Relaxed structures: Pd3Ni3GeSi2

In Pd3Ni3GeSi2, a fraction x of the Pd atoms was replaced by Ru. Every composition used one cell of 9 atoms with 3 of these sites, and the atoms and the lattice relaxed.

Pd3Ni3GeSi2 (P-62m), relaxed in PBEsol (VASP):
{"group": "P-62m", "cell": {"a": 6.108, "c": 3.515}, "sites": [["Ge", "1b", 0, 0, 0.5], ["Ni", "3f", 0, 0.2594, 0], ["Pd", "3g", 0, 0.592, 0.5], ["Si", "2c", "1/3", "2/3", 0]]}

Pd3Ni3GeSi2 (P-62m), relaxed in OFR2 (VASP):
{"group": "P-62m", "cell": {"a": 6.104, "c": 3.532}, "sites": [["Ge", "1b", 0, 0, 0.5], ["Ni", "3f", 0, 0.2596, 0], ["Pd", "3g", 0, 0.592, 0.5], ["Si", "2c", "1/3", "2/3", 0]]}

RuPd2Ni3GeSi2 (Amm2), relaxed in PBEsol (VASP):
{"group": "Amm2", "cell": {"a": 3.667, "b": 10.022, "c": 6.098}, "sites": [["Ge", "2b", 0.5, 0, 0.991], ["Ni", "2a", 0, 0, 0.2462], ["Ni", "4d", 0, 0.1291, 0.8742], ["Pd", "4e", 0.5, 0.2097, 0.21], ["Ru", "2b", 0.5, 0, 0.5843], ["Si", "4d", 0, 0.16, 0.5051]]}

RuPd2Ni3GeSi2 (Amm2), relaxed in OFR2 (VASP):
{"group": "Amm2", "cell": {"a": 3.668, "b": 10.031, "c": 6.113}, "sites": [["Ge", "2b", 0.5, 0, 0.9914], ["Ni", "2a", 0, 0, 0.2471], ["Ni", "4d", 0, 0.1295, 0.8741], ["Pd", "4e", 0.5, 0.2099, 0.2087], ["Ru", "2b", 0.5, 0, 0.5856], ["Si", "4d", 0, 0.1598, 0.5051]]}

Ru2PdNi3GeSi2 (Amm2), relaxed in PBEsol (VASP):
{"group": "Amm2", "cell": {"a": 3.706, "b": 10.322, "c": 5.762}, "sites": [["Ge", "2b", 0.5, 0, 0.9903], ["Ni", "2a", 0, 0, 0.7436], ["Ni", "4d", 0, 0.1243, 0.1267], ["Pd", "2b", 0.5, 0, 0.4209], ["Ru", "4e", 0.5, 0.2134, 0.7905], ["Si", "4d", 0, 0.1718, 0.5055]]}

Ru2PdNi3GeSi2 (Amm2), relaxed in OFR2 (VASP):
{"group": "Amm2", "cell": {"a": 3.707, "b": 10.337, "c": 5.767}, "sites": [["Ge", "2b", 0.5, 0, 0.99], ["Ni", "2a", 0, 0, 0.7432], ["Ni", "4d", 0, 0.1246, 0.1269], ["Pd", "2b", 0.5, 0, 0.4201], ["Ru", "4e", 0.5, 0.2134, 0.7909], ["Si", "4d", 0, 0.1717, 0.5056]]}

Ru3Ni3GeSi2 (P-62m), relaxed in PBEsol (VASP):
{"group": "P-62m", "cell": {"a": 5.798, "c": 3.722}, "sites": [["Ge", "1b", 0, 0, 0.5], ["Ni", "3f", 0, 0.2502, 0], ["Ru", "3g", 0, 0.571, 0.5], ["Si", "2c", "1/3", "2/3", 0]]}

Ru3Ni3GeSi2 (P-62m), relaxed in OFR2 (VASP):
{"group": "P-62m", "cell": {"a": 5.804, "c": 3.723}, "sites": [["Ge", "1b", 0, 0, 0.5], ["Ni", "3f", 0, 0.2507, 0], ["Ru", "3g", 0, 0.5712, 0.5], ["Si", "2c", "1/3", "2/3", 0]]}
